Relaxed structures: Cs2SnBrI3

In Cs2SnBrI3, every Cs atom was replaced by Na, K or Rb. Each began in the structure of Cs2SnBrI3, and the atoms and the lattice relaxed within its symmetry.

Cs2SnBrI3 (I4mm), unstable to distortion according to a learned potential, relaxed in HSE06 (VASP):
{"group": "I4mm", "cell": {"a": 6.223, "c": 18.842}, "sites": [["Br", "2a", 0, 0, 0.5215], ["Cs", "2a", 0, 0, 0.7157], ["Cs", "2a", 0, 0, 0.9984], ["I", "2a", 0, 0, 0.1966], ["I", "4b", 0, 0.5, 0.3639], ["Sn", "2a", 0, 0, 0.3693]]}

Cs2SnBrI3 (I4mm), unstable to distortion according to a learned potential, relaxed in PBEsol (GPAW):
{"group": "I4mm", "cell": {"a": 6.145, "c": 18.363}, "sites": [["Br", "2a", 0, 0, 0.5248], ["Cs", "2a", 0, 0, 0.7179], ["Cs", "2a", 0, 0, 0.9964], ["I", "2a", 0, 0, 0.1965], ["I", "4b", 0, 0.5, 0.3621], ["Sn", "2a", 0, 0, 0.3695]]}

Na2SnBrI3 (I4mm), unstable to distortion according to a learned potential, relaxed in PBEsol (GPAW):
{"group": "I4mm", "cell": {"a": 6.131, "c": 15.726}, "sites": [["Br", "2a", 0, 0, 0.5475], ["I", "2a", 0, 0, 0.1722], ["I", "4b", 0, 0.5, 0.3675], ["Na", "2a", 0, 0, 0.7212], ["Na", "2a", 0, 0, 0.9839], ["Sn", "2a", 0, 0, 0.3696]]}

Na2SnBrI3 (I4mm), unstable to distortion according to a learned potential, relaxed in r2SCAN (VASP):
{"group": "I4mm", "cell": {"a": 6.205, "c": 15.837}, "sites": [["Br", "2a", 0, 0, 0.5474], ["I", "2a", 0, 0, 0.1701], ["I", "4b", 0, 0.5, 0.3695], ["Na", "2a", 0, 0, 0.72], ["Na", "2a", 0, 0, 0.983], ["Sn", "2a", 0, 0, 0.3698]]}

K2SnBrI3 (I4mm), unstable to distortion according to a learned potential, relaxed in PBEsol (GPAW):
{"group": "I4mm", "cell": {"a": 6.132, "c": 17.096}, "sites": [["Br", "2a", 0, 0, 0.5351], ["I", "2a", 0, 0, 0.186], ["I", "4b", 0, 0.5, 0.3641], ["K", "2a", 0, 0, 0.7191], ["K", "2a", 0, 0, 0.9907], ["Sn", "2a", 0, 0, 0.37]]}

K2SnBrI3 (I4mm), unstable to distortion according to a learned potential, relaxed in r2SCAN (VASP):
{"group": "I4mm", "cell": {"a": 6.201, "c": 17.354}, "sites": [["Br", "2a", 0, 0, 0.5337], ["I", "2a", 0, 0, 0.1852], ["I", "4b", 0, 0.5, 0.3658], ["K", "2a", 0, 0, 0.7178], ["K", "2a", 0, 0, 0.9906], ["Sn", "2a", 0, 0, 0.3703]]}

Rb2SnBrI3 (I4mm), unstable to distortion according to a learned potential, relaxed in PBEsol (GPAW):
{"group": "I4mm", "cell": {"a": 6.137, "c": 17.683}, "sites": [["Br", "2a", 0, 0, 0.5302], ["I", "2a", 0, 0, 0.1911], ["I", "4b", 0, 0.5, 0.363], ["Rb", "2a", 0, 0, 0.7187], ["Rb", "2a", 0, 0, 0.9933], ["Sn", "2a", 0, 0, 0.3699]]}

Rb2SnBrI3 (I4mm), unstable to distortion according to a learned potential, relaxed in r2SCAN (VASP):
{"group": "I4mm", "cell": {"a": 6.205, "c": 17.985}, "sites": [["Br", "2a", 0, 0, 0.5286], ["I", "2a", 0, 0, 0.1905], ["I", "4b", 0, 0.5, 0.3643], ["Rb", "2a", 0, 0, 0.7176], ["Rb", "2a", 0, 0, 0.9937], ["Sn", "2a", 0, 0, 0.37]]}

Rb2SnBrI3 (I4mm), held on the lattice of Cs2SnBrI3, relaxed in HSE06 (VASP):
{"group": "I4mm", "cell": {"a": 6.223, "c": 18.841}, "sites": [["Br", "2a", 0, 0, 0.5221], ["I", "2a", 0, 0, 0.1931], ["I", "4b", 0, 0.5, 0.3666], ["Rb", "2a", 0, 0, 0.7124], ["Rb", "2a", 0, 0, 0.9978], ["Sn", "2a", 0, 0, 0.3705]]}

Rb2SnBrI3 (I4mm), held on the lattice of Cs2SnBrI3, relaxed in PBEsol (GPAW):
{"group": "I4mm", "cell": {"a": 6.145, "c": 18.363}, "sites": [["Br", "2a", 0, 0, 0.5253], ["I", "2a", 0, 0, 0.1939], ["I", "4b", 0, 0.5, 0.3646], ["Rb", "2a", 0, 0, 0.7148], ["Rb", "2a", 0, 0, 0.9962], ["Sn", "2a", 0, 0, 0.3698]]}

Rb2SnBrI3 (I4mm), held on the lattice of Cs2SnBrI3, relaxed in r2SCAN (VASP):
{"group": "I4mm", "cell": {"a": 6.218, "c": 18.777}, "sites": [["Br", "2a", 0, 0, 0.523], ["I", "2a", 0, 0, 0.1928], ["I", "4b", 0, 0.5, 0.3659], ["Rb", "2a", 0, 0, 0.7141], ["Rb", "2a", 0, 0, 0.9967], ["Sn", "2a", 0, 0, 0.3708]]}
